VAsO5 (Pmn21)

The starting structure is that of V2O5 (Pmmn), with half of the V replaced by As in one ordered arrangement.

Method
PBE+D3(BJ): plane-wave DFT (VASP), gave the structure
MACE-MPA-0+D3(BJ): machine-learned potential, relaxed for itself

Computing times, on virtual CPUs of a shared server
Method | k-points | One run
PBE+D3(BJ) (VASP) | 8×6×3 | 3.5 min on 2 CPUs
MACE-MPA-0+D3(BJ) | n/a | 2 s on 1 CPU
One run is the wall time to compute the 14-atom cell from scratch, at fixed geometry with those k-points, plus any analysis of its bands, orbitals and charges, which differs between methods.

Properties
Property | Method and value
Band gap (eV) | PBE+D3(BJ) gives 1.63
Formation energy (eV/atom) | PBE+D3(BJ) gives −1.562
Volume per atom (Å³) | PBE+D3(BJ) gives 13.14, MACE-MPA-0+D3(BJ) gives 13.11
Bulk modulus (GPa) | MACE-MPA-0+D3(BJ) gives 54

In PBE+D3(BJ) the gap is indirect; the valence edge is mainly O p; the conduction edge is mainly V d.

Stability
At 0 K, MACE-MPA-0+D3(BJ) finds no imaginary vibration in a supercell of 56 atoms.

Structure
The crystal is orthorhombic, Pmn21 (No. 31), with a = 3.596 Å, b = 4.674 Å, c = 10.943 Å. Its sites are O 2a (0, 0.989, 0.0034), 2a (0, 0.452, 0.8609), 2a (0, 0.994, 0.3098), 2a (0, 0.968, 0.6785), 2a (0, 0.508, 0.1445); V 2a (0, 0.114, 0.8516); As 2a (0, 0.159, 0.1513). V has 5 O at 1.58 to 2.01 Å; As has 5 O at 1.63 to 1.92 Å.